Relaxed structures: KNaH4N2

In KNaH4N2 at 3 GPa, every K atom was replaced by Rb, Ag or Tl. Each began in the structure of KNaH4N2, and the atoms and the lattice relaxed at 3 GPa within its symmetry.

KNaH4N2 (Pm), at 3 GPa, relaxed in LDA (VASP):
{"group": "Pm", "cell": {"a": 4.054, "b": 3.368, "c": 5.564, "beta": 93.46}, "sites": [["H", "2c", 0.2555, 0.2644, 0.8946], ["H", "2c", 0.7174, 0.2355, 0.1047], ["K", "1a", 0.7614, 0, 0.6794], ["N", "1a", 0.7766, 0, 0.2188], ["N", "1b", 0.2879, 0.5, 0.7794], ["Na", "1b", 0.2282, 0.5, 0.3239]]}

RbNaH4N2 (Pm), at 3 GPa, relaxed in LDA (VASP):
{"group": "Pm", "cell": {"a": 4.51, "b": 3.448, "c": 5.703, "beta": 102.05}, "sites": [["H", "2c", 0.2926, 0.2685, 0.8851], ["H", "2c", 0.6988, 0.2302, 0.1125], ["N", "1a", 0.8076, 0, 0.2112], ["N", "1b", 0.2953, 0.5, 0.7707], ["Na", "1b", 0.1561, 0.5, 0.3392], ["Rb", "1a", 0.7582, 0, 0.6839]]}

NaTlH4N2 (Pm), at 3 GPa, relaxed in LDA (VASP):
{"group": "Pm", "cell": {"a": 4.49, "b": 3.349, "c": 5.465, "beta": 103.92}, "sites": [["H", "2c", 0.2425, 0.2615, 0.9114], ["H", "2c", 0.7354, 0.2333, 0.1234], ["N", "1a", 0.8821, 0, 0.1103], ["N", "1b", 0.2622, 0.5, 0.7962], ["Na", "1b", 0.1827, 0.5, 0.3596], ["Tl", "1a", 0.7173, 0, 0.6645]]}
